Relaxed structures: In2Al3BN6

In In2Al3BN6, every In atom was replaced by Sc or Y. Each began in the structure of In2Al3BN6, and the atoms and the lattice relaxed within its symmetry.

In2Al3BN6 (Cm), unstable to distortion according to a learned potential, relaxed in r2SCAN (VASP):
{"group": "Cm", "cell": {"a": 11.809, "b": 3.147, "c": 7.367, "beta": 103.6}, "sites": [["Al", "2a", 0.1199, 0, 0.2281], ["Al", "2a", 0.2204, 0.5, 0.9376], ["Al", "2a", 0.378, 0, 0.2924], ["B", "2a", 0.2891, 0.5, 0.5511], ["In", "2a", 0.0649, 0, 0.5955], ["In", "2a", 0.4323, 0, 0.8908], ["N", "2a", 0.0201, 0.5, 0.1912], ["N", "2a", 0.0776, 0.5, 0.7833], ["N", "2a", 0.2118, 0, 0.4758], ["N", "2a", 0.2424, 0, 0.0895], ["N", "2a", 0.3188, 0.5, 0.7679], ["N", "2a", 0.3848, 0.5, 0.4368]]}

Sc2Al3BN6 (Cm), unstable to distortion according to a learned potential, relaxed in r2SCAN (VASP):
{"group": "Cm", "cell": {"a": 11.428, "b": 3.157, "c": 7.288, "beta": 100.94}, "sites": [["Al", "2a", 0.1216, 0, 0.2308], ["Al", "2a", 0.2168, 0.5, 0.9329], ["Al", "2a", 0.3784, 0, 0.2947], ["B", "2a", 0.2888, 0.5, 0.5496], ["N", "2a", 0.0247, 0.5, 0.1896], ["N", "2a", 0.0718, 0.5, 0.7797], ["N", "2a", 0.2095, 0, 0.4776], ["N", "2a", 0.2488, 0, 0.0817], ["N", "2a", 0.3278, 0.5, 0.7672], ["N", "2a", 0.3868, 0.5, 0.433], ["Sc", "2a", 0.059, 0, 0.603], ["Sc", "2a", 0.4261, 0, 0.9002]]}

Y2Al3BN6 (Cm), unstable to distortion according to a learned potential, relaxed in r2SCAN (VASP):
{"group": "Cm", "cell": {"a": 12.616, "b": 3.249, "c": 7.208, "beta": 103.07}, "sites": [["Al", "2a", 0.1275, 0, 0.2154], ["Al", "2a", 0.2158, 0.5, 0.9263], ["Al", "2a", 0.3366, 0, 0.3266], ["B", "2a", 0.2931, 0.5, 0.5599], ["N", "2a", 0.0464, 0.5, 0.2072], ["N", "2a", 0.0762, 0.5, 0.7746], ["N", "2a", 0.2229, 0, 0.4652], ["N", "2a", 0.2456, 0, 0.0768], ["N", "2a", 0.3198, 0.5, 0.7726], ["N", "2a", 0.3805, 0.5, 0.4414], ["Y", "2a", 0.0632, 0, 0.5661], ["Y", "2a", 0.4323, 0, 0.9081]]}

Y2Al3BN6 (Cm), held on the lattice of In2Al3BN6, relaxed in r2SCAN (VASP):
{"group": "Cm", "cell": {"a": 11.809, "b": 3.147, "c": 7.367, "beta": 103.6}, "sites": [["Al", "2a", 0.1216, 0, 0.221], ["Al", "2a", 0.2103, 0.5, 0.9372], ["Al", "2a", 0.3683, 0, 0.3139], ["B", "2a", 0.293, 0.5, 0.5398], ["N", "2a", 0.0271, 0.5, 0.2096], ["N", "2a", 0.0666, 0.5, 0.7896], ["N", "2a", 0.2289, 0, 0.4483], ["N", "2a", 0.2481, 0, 0.0808], ["N", "2a", 0.2997, 0.5, 0.753], ["N", "2a", 0.3958, 0.5, 0.4492], ["Y", "2a", 0.0832, 0, 0.5966], ["Y", "2a", 0.4174, 0, 0.9011]]}

Y2Al3BN6 (Cm), held on the lattice of In2Al3BN6, relaxed in PBEsol (VASP):
{"group": "Cm", "cell": {"a": 11.81, "b": 3.139, "c": 7.373, "beta": 103.73}, "sites": [["Al", "2a", 0.1214, 0, 0.2207], ["Al", "2a", 0.2101, 0.5, 0.9377], ["Al", "2a", 0.3715, 0, 0.3127], ["B", "2a", 0.292, 0.5, 0.5383], ["N", "2a", 0.0256, 0.5, 0.2084], ["N", "2a", 0.0655, 0.5, 0.7893], ["N", "2a", 0.229, 0, 0.4496], ["N", "2a", 0.2489, 0, 0.0818], ["N", "2a", 0.2991, 0.5, 0.7524], ["N", "2a", 0.3967, 0.5, 0.4511], ["Y", "2a", 0.0837, 0, 0.5982], ["Y", "2a", 0.4164, 0, 0.8997]]}
